Magnetic moments of Na3LiMnO3 (Cc)

The starting structure is that of Na4CoO3 (Cc), with Co replaced by Mn, and the Na on one of its sites replaced by Li.

VASP relaxed the atoms and the lattice in PBE+U, with PBE PAW potentials (Li_sv, O, Na_pv, Mn_pv), a 520 eV cutoff, Gaussian smearing of 0.05 eV, U = 3.9 eV on Mn d and 5×5×3 k-points along the computed cell's own vectors. r2SCAN was run once at that geometry, with no U, from the same starting spins. The spins are collinear and spin–orbit coupling is left out, so no moment has an orbital part. An atom's moment is the part within a sphere round it, so the atoms' moments needn't add up to the cell's. In a test, such moments on V to Ni lay typically 0.2 to 0.4 μB from measured ordered moments. In a test, a search of spin orders like the one below ended with antiparallel spins for three in four known antiferromagnets, and with parallel ones for seven in eight ferromagnets.

Computing times, on virtual CPUs of a shared Intel Xeon server
Method | k-points | Work | Runs | Total CPU time
PBE+U (VASP) | 5×5×3 | 1 cell of 16 atoms, relaxed | 6 | 64 min
r2SCAN (VASP) | 5×5×3 | 1 cell of 16 atoms, fixed geometry | 1 | 35 min
A total includes any relaxation, mostly from another method's geometry, and further runs for band edges, spin states, other properties or references, whose cells and meshes can differ.

The PBE+U formation energy is against the pure elements, each relaxed by the same method but with no U on Mn. It includes the fitted corrections of Wang et al. (2021) that the Materials Project uses: −0.687 eV for each O and −1.668 eV for each Mn. In a test on known compounds, such values lay typically 0.05 eV per atom from measured enthalpies, and over 0.18 in one case of ten. It doesn't show whether the crystal is stable against other compounds.

Property | Method and value
Net spin moment of the 16-atom cell | PBE+U gives 0.00 μB, r2SCAN gives 0.00 μB
Formation energy | PBE+U gives −1.654 eV/atom
Volume | PBE+U gives 15.20 Å³ per atom

In PBE+U the state given has antiparallel spins that cancel, and a gap at the computed k-points. Its spins started with sizes of 5 μB on Mn. The crystal was first relaxed from a start with parallel spins, and one other pattern of signs was then tried at that geometry. That lay 13 meV per atom of Mn below the first state, so it was relaxed in its turn and is the one given. The first had parallel spins, with a net moment of 10.00 μB for this cell. An order that wasn't tried may lie lower. The relaxation kept the symmetry of the atoms and their starting spins. Any distortions of under 0.02 Å were then averaged out.

The crystal is monoclinic (Cc). Its 16-atom cell in fractional coordinates:
a, b, c = 6.172, 6.172, 8.328 Å; α, β, γ = 109.18°, 109.18°, 55.68°
Li 0.3765 0.9752 0.7373
Li 0.9752 0.3765 0.2373
O 0.6359 0.728 0.597
O 0.259 0.3548 0.7354
O 0.0601 0.0192 0.7852
O 0.0192 0.0601 0.2852
O 0.3548 0.259 0.2354
O 0.728 0.6359 0.097
Na 0.2704 0.9017 0.0645
Na 0.3592 0.6387 0.3624
Na 0.4021 0.1083 0.4713
Na 0.9017 0.2704 0.5645
Na 0.1083 0.4021 0.9713
Na 0.6387 0.3592 0.8624
Mn 0.7306 0.9755 0.192
Mn 0.9755 0.7306 0.692

Spin moments in μB, in the same order of atoms:
PBE+U: 0.00 0.00 −0.02 −0.05 −0.02 0.02 0.05 0.02 0.00 0.00 0.00 0.00 0.00 0.00 4.45 −4.45
r2SCAN: 0.00 0.00 −0.06 −0.09 −0.05 0.05 0.09 0.06 0.00 0.00 0.00 0.00 0.00 0.00 4.29 −4.29